Computed properties of Pb4Sn4S2TeSe5 (Pm)

This crystal was derived from Pb2Sn2SSe3 (R-3m; itself made from PbSe by substitution) by replacing 16.7% of the Se by Te in an ordered pattern.

Method
The geometry is from r2SCAN (VASP, 450 eV cutoff) under symmetry constraints. Single-point runs followed with the hybrid HSE06 (VASP).

Computing times, on virtual CPUs of a shared Intel Xeon server
Method | k-points | One run
r2SCAN (VASP) | 6×4×2 | 4 min on 8 CPUs
revTPSS (VASP) | 6×4×2 | 19 min on 1 CPU
PBE0 (VASP) | 4×2×1 | 4.7 min on 12 CPUs
HSE06 (VASP) | 4×2×1 | 5 min on 12 CPUs
One run is the wall time to compute the 16-atom cell from scratch, at fixed geometry with those k-points, plus any analysis of its bands, orbitals and charges, which differs between methods.

Spin-orbit coupling is left out of the properties listed below, though the crystal holds Pb and Te. The formation energy's elemental references include the S8 molecule.

Structure
The crystal is monoclinic (Pm). Its primitive cell in extended XYZ format, in Å:
16
Lattice="2.1532 3.7294 0 6.5664 -3.7911 -0.0197 2.2208 -1.2822 -14.057" pbc="T T T"
S 6.436 -3.716 -0.02
S 4.274 0.019 -0.111
Te 4.315 -0.005 -10.509
Se 6.489 -3.746 -10.508
Se 4.305 -2.485 -6.998
Se 8.678 -2.524 -6.97
Se 6.48 -1.255 -3.579
Se 2.094 -1.209 -3.529
Sn 6.725 -1.397 -8.804
Sn 2.277 -1.315 -8.594
Sn 4.51 -0.117 -5.299
Sn 6.696 -3.866 -5.249
Pb 4.446 -2.567 -1.751
Pb 2.237 1.195 -1.74
Pb 4.523 -2.611 -12.438
Pb 8.772 -2.578 -12.478

Properties
Method | Band gap (eV) | Formation energy (eV/atom) | Volume per atom (Å³)
r2SCAN | 0.28 | −0.514 | 28.67
HSE06 | 0.42 | n/a | n/a

The r2SCAN gap is so narrow that the bands may be crossed or inverted. PBE0 typically makes a semiconductor's gap 0.5 eV too wide. The hybrid PBE0 in the program VASP disagrees on the band gap, giving 0.95 eV. PBEsol in the program VASP disagrees on the band gap, giving 0.00 eV.

Stability
At 0 K, the machine-learned potential PET-MAD-S 1.6 finds no imaginary vibration in a supercell of 32 atoms. Its r2SCAN energy of mixing from Pb2Sn2SSe3 and Pb2Sn2STe3 in the R-3m structure is +4 meV/atom.